Tetragonal YCoFeGe2 from first principles

YCoFeGe2 was derived from YCoRuGe2 (I-4m2) by replacing Ru by Fe.

Method
We optimised the atoms and lattice with plane-wave r2SCAN in VASP, keeping the symmetry. For comparison we relaxed it with PBEsol (GPAW), the machine-learned potential MACE-MPA-0 and OFR2 (VASP).

Computing times, on virtual CPUs of a shared Intel Xeon server
Method | k-points | One run
r2SCAN (VASP) | 9×9×9 | not given
PBEsol (GPAW) | 9×9×9 | 1.9 min on 4 CPUs
LAK (VASP) | 9×9×9 | not given
OFR2 (VASP) | 9×9×9 | not given
MACE-MPA-0 | n/a | under 1 s on 1 CPU
One run is the wall time to compute the 5-atom cell from scratch, at fixed geometry with those k-points, plus any analysis of its bands, orbitals and charges, which differs between methods.

The properties listed below are for a state with no moment on Co or Fe. OFR2 is an orbital-free form of r2SCAN, made for metals, which takes the density's Laplacian in place of the kinetic energy density. The density of states is a broadened average over interpolated bands, and can be 20% or more from the value at the Fermi level itself.

Structure
The crystal is tetragonal (I-4m2). Its primitive cell in extended XYZ format, in Å:
5
Lattice="0 -3.9821 0 -3.9821 0 0 1.9911 -1.9911 -4.9306" pbc="T T T"
Co 0 -1.991 -2.465
Ge -1.991 -1.991 -1.303
Ge 0 -3.982 -3.627
Y 0 0 0
Fe -1.991 -3.982 -2.465

Properties
Method | Formation energy (eV/atom) | Volume per atom (Å³) | Bulk modulus (GPa) | Density of states at E_F (states/eV per atom)
r2SCAN | −0.462 | 15.64 | n/a | 0.48
PBEsol | −0.624 | 15.43 | n/a | 0.56
MACE-MPA-0 | −0.550 | 15.99 | 126 | n/a
OFR2 | −0.558 | 15.42 | n/a | 0.52

It has no band gap in r2SCAN, and the states at the Fermi level are mainly Fe d and Co d.

Stability
At 0 K, MACE-MPA-0 finds no imaginary vibration in a supercell of 40 atoms.